Relaxed structures: SnGe4Te5

Hydrostatic pressure was applied to SnGe4Te5. The atoms and the lattice relaxed at each pressure.

SnGe4Te5 (I4/mmm), unstable to distortion according to a learned potential, relaxed in PBEsol (CP2K):
{"group": "I4/mmm", "cell": {"a": 4.303, "c": 30.369}, "sites": [["Ge", "4e", 0, 0, 0.1019], ["Ge", "4e", 0, 0, 0.2993], ["Sn", "2b", 0, 0, 0.5], ["Te", "2a", 0, 0, 0], ["Te", "4e", 0, 0, 0.2001], ["Te", "4e", 0, 0, 0.3965]]}

SnGe4Te5 (I4/mmm), at 2 GPa, relaxed in PBE (VASP):
{"group": "I4/mmm", "cell": {"a": 4.263, "c": 30.085}, "sites": [["Ge", "4e", 0, 0, 0.102], ["Ge", "4e", 0, 0, 0.2993], ["Sn", "2b", 0, 0, 0.5], ["Te", "2a", 0, 0, 0], ["Te", "4e", 0, 0, 0.2001], ["Te", "4e", 0, 0, 0.3966]]}

SnGe4Te5 (I4/mmm), at 2 GPa, relaxed in PBEsol (CP2K):
{"group": "I4/mmm", "cell": {"a": 4.251, "c": 30.0}, "sites": [["Ge", "4e", 0, 0, 0.1017], ["Ge", "4e", 0, 0, 0.299], ["Sn", "2b", 0, 0, 0.5], ["Te", "2a", 0, 0, 0], ["Te", "4e", 0, 0, 0.2001], ["Te", "4e", 0, 0, 0.3966]]}

SnGe4Te5 (I4/mmm), at 4 GPa, relaxed in PBE (VASP):
{"group": "I4/mmm", "cell": {"a": 4.215, "c": 29.738}, "sites": [["Ge", "4e", 0, 0, 0.1017], ["Ge", "4e", 0, 0, 0.2991], ["Sn", "2b", 0, 0, 0.5], ["Te", "2a", 0, 0, 0], ["Te", "4e", 0, 0, 0.2001], ["Te", "4e", 0, 0, 0.3966]]}

SnGe4Te5 (I4/mmm), at 4 GPa, relaxed in PBEsol (CP2K):
{"group": "I4/mmm", "cell": {"a": 4.206, "c": 29.674}, "sites": [["Ge", "4e", 0, 0, 0.1016], ["Ge", "4e", 0, 0, 0.2989], ["Sn", "2b", 0, 0, 0.5], ["Te", "2a", 0, 0, 0], ["Te", "4e", 0, 0, 0.2001], ["Te", "4e", 0, 0, 0.3966]]}

SnGe4Te5 (I4/mmm), at 6 GPa, relaxed in PBE (VASP):
{"group": "I4/mmm", "cell": {"a": 4.173, "c": 29.435}, "sites": [["Ge", "4e", 0, 0, 0.1016], ["Ge", "4e", 0, 0, 0.2989], ["Sn", "2b", 0, 0, 0.5], ["Te", "2a", 0, 0, 0], ["Te", "4e", 0, 0, 0.2001], ["Te", "4e", 0, 0, 0.3966]]}

SnGe4Te5 (I4/mmm), at 6 GPa, relaxed in PBEsol (CP2K):
{"group": "I4/mmm", "cell": {"a": 4.166, "c": 29.384}, "sites": [["Ge", "4e", 0, 0, 0.1014], ["Ge", "4e", 0, 0, 0.2987], ["Sn", "2b", 0, 0, 0.5], ["Te", "2a", 0, 0, 0], ["Te", "4e", 0, 0, 0.2001], ["Te", "4e", 0, 0, 0.3967]]}
